Relaxed structures: BaSe

In BaSe, every Ba atom was replaced by Ca, Sr or Pb. Each began in the structure of BaSe, and the atoms and the lattice relaxed within its symmetry.

PbSe (Fm-3m), held on the lattice of BaSe, relaxed in PBEsol (VASP):
{"group": "Fm-3m", "cell": {"a": 6.55}, "sites": [["Pb", "4a", 0, 0, 0], ["Se", "4b", 0, 0, 0.5]]}

PbSe (Fm-3m), held on the lattice of BaSe, relaxed in r2SCAN (VASP):
{"group": "Fm-3m", "cell": {"a": 6.646}, "sites": [["Pb", "4a", 0, 0, 0], ["Se", "4b", 0, 0, 0.5]]}
